Relaxed structures: Ca2LaTaO6

Biaxial strain was applied to Ca2LaTaO6 in the (0001) plane. Positive strain is tensile. Indices refer to the conventional cell of the ordered crystal (R-3). The atoms and the rest of the lattice relaxed, so that the only stress is the imposed one.

Ca2LaTaO6 (R-3), relaxed in r2SCAN+rVV10:
{"group": "R-3", "cell": {"a": 5.913, "c": 14.188}, "sites": [["Ca", "6c", 0, 0, 0.2783], ["La", "3a", 0, 0, 0], ["O", "18f", 0.0223, 0.2818, 0.584], ["Ta", "3b", 0, 0, 0.5]]}

Ca2LaTaO6 (R-3), -1.6% biaxial strain in the (0001) plane, relaxed in r2SCAN:
{"group": "R-3", "cell": {"a": 5.831, "c": 14.442}, "sites": [["Ca", "6c", 0, 0, 0.2799], ["La", "3a", 0, 0, 0], ["O", "18f", 0.0219, 0.7389, 0.5833], ["Ta", "3b", 0, 0, 0.5]]}

Ca2LaTaO6 (R-3), -1.6% biaxial strain in the (0001) plane, relaxed in PBEsol:
{"group": "R-3", "cell": {"a": 5.801, "c": 14.387}, "sites": [["Ca", "6c", 0, 0, 0.2806], ["La", "3a", 0, 0, 0], ["O", "18f", 0.022, 0.284, 0.5837], ["Ta", "3b", 0, 0, 0.5]]}

Ca2LaTaO6 (R-3), -1.6% biaxial strain in the (0001) plane, relaxed in r2SCAN+rVV10:
{"group": "R-3", "cell": {"a": 5.818, "c": 14.379}, "sites": [["Ca", "6c", 0, 0, 0.2791], ["La", "3a", 0, 0, 0], ["O", "18f", 0.0218, 0.7384, 0.5833], ["Ta", "3b", 0, 0, 0.5]]}

Ca2LaTaO6 (R-3), -0.8% biaxial strain in the (0001) plane, relaxed in r2SCAN:
{"group": "R-3", "cell": {"a": 5.879, "c": 14.345}, "sites": [["Ca", "6c", 0, 0, 0.2795], ["La", "3a", 0, 0, 0], ["O", "18f", 0.0221, 0.2822, 0.5836], ["Ta", "3b", 0, 0, 0.5]]}

Ca2LaTaO6 (R-3), -0.8% biaxial strain in the (0001) plane, relaxed in PBEsol:
{"group": "R-3", "cell": {"a": 5.848, "c": 14.288}, "sites": [["Ca", "6c", 0, 0, 0.2801], ["La", "3a", 0, 0, 0], ["O", "18f", 0.0222, 0.2832, 0.5841], ["Ta", "3b", 0, 0, 0.5]]}

Ca2LaTaO6 (R-3), -0.8% biaxial strain in the (0001) plane, relaxed in r2SCAN+rVV10:
{"group": "R-3", "cell": {"a": 5.866, "c": 14.28}, "sites": [["Ca", "6c", 0, 0, 0.2787], ["La", "3a", 0, 0, 0], ["O", "18f", 0.022, 0.2826, 0.5837], ["Ta", "3b", 0, 0, 0.5]]}

Ca2LaTaO6 (R-3), +0.8% biaxial strain in the (0001) plane, relaxed in r2SCAN:
{"group": "R-3", "cell": {"a": 5.974, "c": 14.174}, "sites": [["Ca", "6c", 0, 0, 0.279], ["La", "3a", 0, 0, 0], ["O", "18f", 0.0232, 0.2806, 0.5843], ["Ta", "3b", 0, 0, 0.5]]}

Ca2LaTaO6 (R-3), +0.8% biaxial strain in the (0001) plane, relaxed in PBEsol:
{"group": "R-3", "cell": {"a": 5.942, "c": 14.113}, "sites": [["Ca", "6c", 0, 0, 0.2797], ["La", "3a", 0, 0, 0], ["O", "18f", 0.0233, 0.2816, 0.5847], ["Ta", "3b", 0, 0, 0.5]]}

Ca2LaTaO6 (R-3), +0.8% biaxial strain in the (0001) plane, relaxed in r2SCAN+rVV10:
{"group": "R-3", "cell": {"a": 5.96, "c": 14.103}, "sites": [["Ca", "6c", 0, 0, 0.2781], ["La", "3a", 0, 0, 0], ["O", "18f", 0.0229, 0.281, 0.5843], ["Ta", "3b", 0, 0, 0.5]]}

Ca2LaTaO6 (R-3), +1.6% biaxial strain in the (0001) plane, relaxed in r2SCAN:
{"group": "R-3", "cell": {"a": 6.021, "c": 14.099}, "sites": [["Ca", "6c", 0, 0, 0.279], ["La", "3a", 0, 0, 0], ["O", "18f", 0.0239, 0.2798, 0.5846], ["Ta", "3b", 0, 0, 0.5]]}

Ca2LaTaO6 (R-3), +1.6% biaxial strain in the (0001) plane, relaxed in PBEsol:
{"group": "R-3", "cell": {"a": 5.989, "c": 14.036}, "sites": [["Ca", "6c", 0, 0, 0.2796], ["La", "3a", 0, 0, 0], ["O", "18f", 0.0241, 0.2808, 0.5851], ["Ta", "3b", 0, 0, 0.5]]}

Ca2LaTaO6 (R-3), +1.6% biaxial strain in the (0001) plane, relaxed in r2SCAN+rVV10:
{"group": "R-3", "cell": {"a": 6.008, "c": 14.026}, "sites": [["Ca", "6c", 0, 0, 0.278], ["La", "3a", 0, 0, 0], ["O", "18f", 0.0236, 0.2802, 0.5846], ["Ta", "3b", 0, 0, 0.5]]}

Ca2LaTaO6 (R-3), +1.6% biaxial strain in the (0001) plane, other dimensions held, relaxed in r2SCAN:
{"group": "R-3", "cell": {"a": 6.021, "c": 14.258}, "sites": [["Ca", "6c", 0, 0, 0.2803], ["La", "3a", 0, 0, 0], ["O", "18f", 0.0241, 0.2795, 0.5844], ["Ta", "3b", 0, 0, 0.5]]}

Ca2LaTaO6 (R-3), +1.6% biaxial strain in the (0001) plane, other dimensions held, relaxed in PBEsol:
{"group": "R-3", "cell": {"a": 5.989, "c": 14.197}, "sites": [["Ca", "6c", 0, 0, 0.2809], ["La", "3a", 0, 0, 0], ["O", "18f", 0.0244, 0.2806, 0.5849], ["Ta", "3b", 0, 0, 0.5]]}

Ca2LaTaO6 (R-3), +1.6% biaxial strain in the (0001) plane, other dimensions held, relaxed in r2SCAN+rVV10:
{"group": "R-3", "cell": {"a": 6.008, "c": 14.188}, "sites": [["Ca", "6c", 0, 0, 0.2793], ["La", "3a", 0, 0, 0], ["O", "18f", 0.0238, 0.28, 0.5844], ["Ta", "3b", 0, 0, 0.5]]}
